Crystal record: TiRhCu (Cmcm)

TiRhCu was built from TiCoCu (Cmcm) by replacing Co by Rh.

Method
Structure relaxed by r2SCAN in the program VASP. Relaxed separately: PBEsol (GPAW) and the machine-learned potential SevenNet-0.

Computing times, on virtual CPUs of a shared Intel Xeon server
Method | k-points | One run
r2SCAN (VASP) | 12×9×12 | not given
r2SCAN (GPAW) | 12×9×12 | 24 min on 8 CPUs
PBEsol (GPAW) | 12×9×12 | 2.7 min on 8 CPUs
SevenNet-0 | n/a | under 1 s on 1 CPU
One run is the wall time to compute the 6-atom cell from scratch, at fixed geometry with those k-points, plus any analysis of its bands, orbitals and charges, which differs between methods.

The density of states is a broadened average over interpolated bands, and can be 20% or more from the value at the Fermi level itself. The k-mesh alone can make changes of about 3% in the density of states, so its trend here is hardly resolved.

Structure
The crystal is orthorhombic (Cmcm). Its primitive cell in POSCAR format:
TiRhCu
1.0
3.2869 0 0
0 0 3.9638
1.6435 -6.3279 0
Ti Rh Cu
2 2 2
Direct
0.0933 0.75 0.8135
0.9067 0.25 0.1865
0.4197 0.75 0.1606
0.5803 0.25 0.8394
0.7519 0.75 0.4962
0.2481 0.25 0.5038

Stability
At 0 K, SevenNet-0 finds it unstable, with imaginary vibration at the zone centre (down to 27i cm⁻¹).

Properties
Formation energy (eV/atom): r2SCAN gives −0.528, PBEsol gives −0.491, SevenNet-0 gives −0.558
Volume per atom (Å³): r2SCAN gives 13.74, PBEsol gives 13.53, SevenNet-0 gives 13.98
Bulk modulus (GPa): SevenNet-0 gives 168
Density of states within 0.4 eV of E_F (states/eV per atom): r2SCAN gives 0.46, PBEsol gives 0.53

It has no band gap in r2SCAN, and the states at the Fermi level are mainly Ti d and Rh d.